Relaxed structures: IrCo8

In IrCo8, every Ir atom was replaced by Fe or Ag. Each began in the structure of IrCo8, and the atoms and the lattice relaxed within its symmetry.

IrCo8 (I4/mmm), spin-polarized, relaxed in SOGGA (VASP):
{"group": "I4/mmm", "cell": {"a": 7.434, "c": 3.502}, "sites": [["Co", "8h", 0.171, 0.171, 0.5], ["Co", "8i", 0, 0.338, 0], ["Ir", "2a", 0, 0, 0]]}

AgCo8 (I4/mmm), spin-polarized, relaxed in SOGGA (VASP):
{"group": "I4/mmm", "cell": {"a": 7.492, "c": 3.522}, "sites": [["Ag", "2a", 0, 0, 0], ["Co", "8h", 0.1773, 0.1773, 0.5], ["Co", "8i", 0, 0.3426, 0]]}
